Relaxed structures: TiFeIrGa

Superlattices of TiFeIrGa and TiFeIrAl were built with (001) interfaces. Each has n planes of Ga and then n of Al, and n was varied. Each stands free: its atoms and lattice relaxed, so the two kinds of layer share one in-plane lattice. The two pure crystals are given unstrained, in the same structure.

TiFeIrGa (F-43m), relaxed in HSE06 (VASP):
{"group": "F-43m", "cell": {"a": 5.954}, "sites": [["Fe", "4c", 0.25, 0.25, 0.25], ["Ga", "4b", 0, 0, 0.5], ["Ir", "4d", 0.25, 0.25, 0.75], ["Ti", "4a", 0, 0, 0]]}

TiFeIrGa (F-43m), relaxed in PBEsol (VASP):
{"group": "F-43m", "cell": {"a": 5.928}, "sites": [["Fe", "4c", 0.25, 0.25, 0.25], ["Ga", "4b", 0, 0, 0.5], ["Ir", "4d", 0.25, 0.25, 0.75], ["Ti", "4a", 0, 0, 0]]}

TiFeIrGa (F-43m), relaxed in rMS-RPBEl (VASP):
{"group": "F-43m", "cell": {"a": 5.966}, "sites": [["Fe", "4c", 0.25, 0.25, 0.25], ["Ga", "4b", 0, 0, 0.5], ["Ir", "4d", 0.25, 0.25, 0.75], ["Ti", "4a", 0, 0, 0]]}

Ti2Fe2Ir2AlGa (P-4m2), 1 + 1 superlattice, relaxed in PBEsol (VASP):
{"group": "P-4m2", "cell": {"a": 4.189, "c": 5.922}, "sites": [["Al", "1b", 0.5, 0.5, 0], ["Fe", "2g", 0, 0.5, 0.7505], ["Ga", "1d", 0, 0, 0.5], ["Ir", "2g", 0, 0.5, 0.2473], ["Ti", "1a", 0, 0, 0], ["Ti", "1c", 0.5, 0.5, 0.5]]}

Ti2Fe2Ir2AlGa (P-4m2), 1 + 1 superlattice, relaxed in r2SCAN (VASP):
{"group": "P-4m2", "cell": {"a": 4.21, "c": 5.955}, "sites": [["Al", "1b", 0.5, 0.5, 0], ["Fe", "2g", 0, 0.5, 0.7508], ["Ga", "1d", 0, 0, 0.5], ["Ir", "2g", 0, 0.5, 0.2472], ["Ti", "1a", 0, 0, 0], ["Ti", "1c", 0.5, 0.5, 0.5]]}

Ti2Fe2Ir2AlGa (P-4m2), 1 + 1 superlattice, relaxed in rMS-RPBEl (VASP):
{"group": "P-4m2", "cell": {"a": 4.216, "c": 5.967}, "sites": [["Al", "1b", 0.5, 0.5, 0], ["Fe", "2g", 0, 0.5, 0.7506], ["Ga", "1d", 0, 0, 0.5], ["Ir", "2g", 0, 0.5, 0.2476], ["Ti", "1a", 0, 0, 0], ["Ti", "1c", 0.5, 0.5, 0.5]]}

Ti2Fe2Ir2AlGa (P-4m2), 2 + 2 superlattice, relaxed in HSE06 (VASP):
{"group": "P-4m2", "cell": {"a": 4.203, "c": 11.892}, "sites": [["Al", "2g", 0, 0.5, 0.6243], ["Fe", "1b", 0.5, 0.5, 0], ["Fe", "1c", 0.5, 0.5, 0.5], ["Fe", "2e", 0, 0, 0.2514], ["Ga", "2g", 0, 0.5, 0.1256], ["Ir", "1a", 0, 0, 0], ["Ir", "1d", 0, 0, 0.5], ["Ir", "2f", 0.5, 0.5, 0.2518], ["Ti", "2g", 0, 0.5, 0.375], ["Ti", "2g", 0, 0.5, 0.8749]]}

Ti2Fe2Ir2AlGa (P-4m2), 2 + 2 superlattice, relaxed in PBEsol (VASP):
{"group": "P-4m2", "cell": {"a": 4.189, "c": 11.842}, "sites": [["Al", "2g", 0, 0.5, 0.6244], ["Fe", "1b", 0.5, 0.5, 0], ["Fe", "1c", 0.5, 0.5, 0.5], ["Fe", "2e", 0, 0, 0.2508], ["Ga", "2g", 0, 0.5, 0.1256], ["Ir", "1a", 0, 0, 0], ["Ir", "1d", 0, 0, 0.5], ["Ir", "2f", 0.5, 0.5, 0.2516], ["Ti", "2g", 0, 0.5, 0.3748], ["Ti", "2g", 0, 0.5, 0.8752]]}

Ti2Fe2Ir2AlGa (P-4m2), 2 + 2 superlattice, relaxed in r2SCAN (VASP):
{"group": "P-4m2", "cell": {"a": 4.21, "c": 11.908}, "sites": [["Al", "2g", 0, 0.5, 0.6244], ["Fe", "1b", 0.5, 0.5, 0], ["Fe", "1c", 0.5, 0.5, 0.5], ["Fe", "2e", 0, 0, 0.251], ["Ga", "2g", 0, 0.5, 0.1256], ["Ir", "1a", 0, 0, 0], ["Ir", "1d", 0, 0, 0.5], ["Ir", "2f", 0.5, 0.5, 0.2517], ["Ti", "2g", 0, 0.5, 0.3749], ["Ti", "2g", 0, 0.5, 0.8751]]}

Ti2Fe2Ir2AlGa (P-4m2), 2 + 2 superlattice, relaxed in rMS-RPBEl (VASP):
{"group": "P-4m2", "cell": {"a": 4.217, "c": 11.932}, "sites": [["Al", "2g", 0, 0.5, 0.6246], ["Fe", "1b", 0.5, 0.5, 0], ["Fe", "1c", 0.5, 0.5, 0.5], ["Fe", "2e", 0, 0, 0.2505], ["Ga", "2g", 0, 0.5, 0.1253], ["Ir", "1a", 0, 0, 0], ["Ir", "1d", 0, 0, 0.5], ["Ir", "2f", 0.5, 0.5, 0.2512], ["Ti", "2g", 0, 0.5, 0.3747], ["Ti", "2g", 0, 0.5, 0.8753]]}

TiFeIrAl (F-43m), relaxed in PBEsol (VASP):
{"group": "F-43m", "cell": {"a": 5.919}, "sites": [["Al", "4b", 0, 0, 0.5], ["Fe", "4c", 0.25, 0.25, 0.25], ["Ir", "4d", 0.25, 0.25, 0.75], ["Ti", "4a", 0, 0, 0]]}

TiFeIrAl (F-43m), relaxed in r2SCAN (VASP):
{"group": "F-43m", "cell": {"a": 5.948}, "sites": [["Al", "4b", 0, 0, 0.5], ["Fe", "4c", 0.25, 0.25, 0.25], ["Ir", "4d", 0.25, 0.25, 0.75], ["Ti", "4a", 0, 0, 0]]}

TiFeIrAl (F-43m), relaxed in rMS-RPBEl (VASP):
{"group": "F-43m", "cell": {"a": 5.96}, "sites": [["Al", "4b", 0, 0, 0.5], ["Fe", "4c", 0.25, 0.25, 0.25], ["Ir", "4d", 0.25, 0.25, 0.75], ["Ti", "4a", 0, 0, 0]]}
